Relaxed structures: MgZn2O3

In MgZn2O3, every Zn atom was replaced by Co, Cu, Cd or Sn. Each began in the structure of MgZn2O3, and the atoms and the lattice relaxed within its symmetry.

MgCo2O3 (P3m1), spin-polarized, relaxed in PBEsol (GPAW) (doubtful):
{"group": "P3m1", "cell": {"a": 3.196, "c": 7.667}, "sites": [["Co", "1a", 0, 0, 0.0093], ["Co", "1c", "2/3", "1/3", 0.3306], ["Mg", "1b", "1/3", "2/3", 0.6716], ["O", "1a", 0, 0, 0.7507], ["O", "1b", "1/3", "2/3", 0.4097], ["O", "1c", "2/3", "1/3", 0.0783]]}

MgCd2O3 (P3m1), relaxed in PBEsol (GPAW):
{"group": "P3m1", "cell": {"a": 3.431, "c": 8.617}, "sites": [["Cd", "1a", 0, 0, 0.985], ["Cd", "1c", "2/3", "1/3", 0.3387], ["Mg", "1b", "1/3", "2/3", 0.6672], ["O", "1a", 0, 0, 0.7315], ["O", "1b", "1/3", "2/3", 0.4403], ["O", "1c", "2/3", "1/3", 0.0873]]}

MgSn2O3 (P3m1), unstable to distortion according to a learned potential, relaxed in PBEsol (GPAW):
{"group": "P3m1", "cell": {"a": 3.285, "c": 10.006}, "sites": [["Mg", "1b", "1/3", "2/3", 0.6675], ["O", "1a", 0, 0, 0.715], ["O", "1b", "1/3", "2/3", 0.4611], ["O", "1c", "2/3", "1/3", 0.0916], ["Sn", "1a", 0, 0, 0.9722], ["Sn", "1c", "2/3", "1/3", 0.3425]]}

MgSn2O3 (P3m1), held on the lattice of MgZn2O3, relaxed in PBEsol (GPAW):
{"group": "P3m1", "cell": {"a": 3.229, "c": 7.862}, "sites": [["Mg", "1b", "1/3", "2/3", 0.6957], ["O", "1a", 0, 0, 0.6656], ["O", "1b", "1/3", "2/3", 0.4507], ["O", "1c", "2/3", "1/3", 0.1155], ["Sn", "1a", 0, 0, 0.9607], ["Sn", "1c", "2/3", "1/3", 0.3618]]}
